Relaxed structures: Ba3CaTe4

In Ba3CaTe4, every Te atom was replaced by S or Se. Each began in the structure of Ba3CaTe4, and the atoms and the lattice relaxed within its symmetry.

Ba3CaTe4 (Cmmm), relaxed in mBEEF (VASP):
{"group": "Cmmm", "cell": {"a": 9.813, "b": 13.882, "c": 4.91}, "sites": [["Ba", "2a", 0, 0, 0], ["Ba", "4f", 0.25, 0.25, 0.5], ["Ca", "2b", 0, 0.5, 0], ["Te", "4h", 0.2344, 0.5, 0.5], ["Te", "4i", 0, 0.2582, 0]]}

Ba3CaS4 (Cmmm), relaxed in mBEEF (VASP):
{"group": "Cmmm", "cell": {"a": 8.888, "b": 12.554, "c": 4.444}, "sites": [["Ba", "2a", 0, 0, 0], ["Ba", "4f", 0.25, 0.25, 0.5], ["Ca", "2b", 0, 0.5, 0], ["S", "4h", 0.2344, 0.5, 0.5], ["S", "4i", 0, 0.2589, 0]]}

Ba3CaSe4 (Cmmm), relaxed in mBEEF (VASP):
{"group": "Cmmm", "cell": {"a": 9.221, "b": 13.026, "c": 4.603}, "sites": [["Ba", "2a", 0, 0, 0], ["Ba", "4f", 0.25, 0.25, 0.5], ["Ca", "2b", 0, 0.5, 0], ["Se", "4h", 0.2344, 0.5, 0.5], ["Se", "4i", 0, 0.2586, 0]]}

Ba3CaSe4 (Cmmm), held on the lattice of Ba3CaTe4, relaxed in r2SCAN (our DFT code):
{"group": "Cmmm", "cell": {"a": 9.768, "b": 13.807, "c": 4.883}, "sites": [["Ba", "2a", 0, 0, 0], ["Ba", "4f", 0.25, 0.25, 0.5], ["Ca", "2b", 0, 0.5, 0], ["Se", "4h", 0.2366, 0.5, 0.5], ["Se", "4i", 0, 0.2573, 0]]}

Ba3CaSe4 (Cmmm), held on the lattice of Ba3CaTe4, relaxed in PBEsol (VASP):
{"group": "Cmmm", "cell": {"a": 9.607, "b": 13.585, "c": 4.807}, "sites": [["Ba", "2a", 0, 0, 0], ["Ba", "4f", 0.25, 0.25, 0.5], ["Ca", "2b", 0, 0.5, 0], ["Se", "4h", 0.2369, 0.5, 0.5], ["Se", "4i", 0, 0.257, 0]]}

Ba3CaSe4 (Cmmm), held on the lattice of Ba3CaTe4, relaxed in mBEEF (VASP):
{"group": "Cmmm", "cell": {"a": 9.813, "b": 13.882, "c": 4.91}, "sites": [["Ba", "2a", 0, 0, 0], ["Ba", "4f", 0.25, 0.25, 0.5], ["Ca", "2b", 0, 0.5, 0], ["Se", "4h", 0.2368, 0.5, 0.5], ["Se", "4i", 0, 0.2571, 0]]}
